Crystal record: Pd4In3Sn3 (P-1)

Pd4In3Sn3 was modelled from Ni2In3 (P-3m1) by making a 2 + 2 superlattice of In and Sn (11-20) planes, then replacing Ni by Pd, then rearranging the Sn and In atoms into a pattern of space group P-1.

Structure relaxed by r2SCAN in our DFT code. Also run on that structure: the hybrid HSE06 (our DFT code). Relaxed separately: the machine-learned potential PET-OMat-S.

Computing times, on virtual CPUs of a shared AMD EPYC server
Method | k-points | One run
r2SCAN (our DFT code) | 5×4×3 | 2.2 min on 2 CPUs
r2SCAN (VASP) | 5×4×3 | not given
r2SCAN+D3(BJ) (our DFT code) | 5×4×3 | 87 s on 2 CPUs
HSE06 (our DFT code) | 5×4×3 | 2.1 min on 8 CPUs
PET-OMat-S | n/a | under 1 s on 1 CPU
One run is the wall time to compute the 20-atom cell from scratch, at fixed geometry with those k-points, plus any analysis of its bands, orbitals and charges, which differs between methods.

HSE06 tends to make a metal's bands too wide and its moments too large, so a GGA is often nearer to measurement. The density of states is a broadened average over interpolated bands, and can be 20% or more from the value at the Fermi level itself. The k-mesh alone can make changes of about 3% in the density of states, so its trend here is hardly resolved.

Property | Method and value
Formation energy (eV/atom) | r2SCAN gives −0.419, PET-OMat-S gives −0.409
Volume per atom (Å³) | r2SCAN gives 20.49, PET-OMat-S gives 21.20
Bulk modulus (GPa) | PET-OMat-S gives 78
Density of states within 0.4 eV of E_F (states/eV per atom) | r2SCAN gives 0.35, HSE06 gives 0.30

It has no band gap in r2SCAN. It has none in HSE06 either.

At 0 K, PET-OMat-S finds no imaginary vibration in a supercell of 80 atoms. In r2SCAN another ordering, of space group Pm, lies 6 meV/atom lower.

data_Pd4In3Sn3
_symmetry_space_group_name_H-M 'P-1'
_symmetry_Int_Tables_number 2
_cell_length_a 5.622
_cell_length_b 7.97
_cell_length_c 9.145
_cell_angle_alpha 89.99
_cell_angle_beta 89.81
_cell_angle_gamma 89.95
loop_
_atom_site_label
_atom_site_fract_x
_atom_site_fract_y
_atom_site_fract_z
Pd1 0.6658 0.5803 0.1228
Pd2 0.3418 0.4191 0.3731
Pd3 0.3418 0.9149 0.1255
Pd4 0.6558 0.0822 0.3754
Sn1 0.4974 0.2486 0.1255
Sn2 0.4879 0.2505 0.6245
Sn3 0.1492 0.5867 0.1295
In1 0.1465 0.5902 0.6202
In2 0.147 0.0802 0.8758
In3 0.1447 0.0814 0.3745